Orthorhombic Fe3Ru5Co2Ni4 from first principles

Fe3Ru5Co2Ni4 was modelled from Fe4CoNi2 (Fmm2; itself made from Fe by substitution) by replacing 62.5% of the Fe by Ru in an ordered pattern.

Our DFT code relaxed the cell in r2SCAN, with our DFT code's soft PAW datasets, plane waves to 500 eV, Gaussian smearing of 0.1 eV. A copy was also relaxed with the machine-learned potential PET-OMat-S.

Computing times, on virtual CPUs of a shared AMD EPYC server
Method | k-points | One run
r2SCAN (our DFT code) | 11×8×8 | 3.1 min on 8 CPUs
r2SCAN (VASP) | 11×8×8 | not given
PET-OMat-S | n/a | under 1 s on 1 CPU
One run is the wall time to compute the 14-atom cell from scratch, at fixed geometry with those k-points, plus any analysis of its bands, orbitals and charges, which differs between methods.

The cell's proportions changed by 38% as it relaxed. r2SCAN tends to overstate a metal's moments. Bulk Fe3Ru5Co2Ni4 was computed with parallel spins. At its relaxed geometry under PBEsol, one antiparallel start ends within 15 meV per magnetic atom, so the true order is left open. That test may not hold for r2SCAN, which finds much larger moments.

The crystal is orthorhombic (Amm2). Its primitive cell in fractional coordinates:
a, b, c = 3.571, 3.686, 12.976 Å; α, β, γ = 81.84°, 90°, 90°
Ru 0 0.5658 0.8683
Ru 0 0.1421 0.7158
Ru 0 0.7182 0.5636
Ru 0 0.8588 0.2823
Ru 0.5 0.3594 0.2812
Fe 0.5 0.0638 0.8723
Fe 0.5 0.6416 0.7168
Fe 0.5 0.2196 0.5608
Co 0.5 0.7888 0.4225
Co 0 0.2891 0.4219
Ni 0 0.9961 0.0078
Ni 0.5 0.4963 0.0075
Ni 0.5 0.9302 0.1396
Ni 0 0.4303 0.1395

Property | Method and value
Formation energy (eV/atom) | r2SCAN gives 0.157, PET-OMat-S gives 0.122
Spin moment per atom (μB) | r2SCAN gives 1.16
Volume per atom (Å³) | r2SCAN gives 12.08, PET-OMat-S gives 11.96
Bulk modulus (GPa) | PET-OMat-S gives 141

It has no band gap in r2SCAN, and the states at the Fermi level are mainly Ru d and Ni d. BEEF-vdW in the program VASP disagrees on the spin moment per atom, giving 0.74 μB.

At 0 K, PET-OMat-S finds no imaginary vibration in a supercell of 56 atoms. In r2SCAN it is unstable against its elements.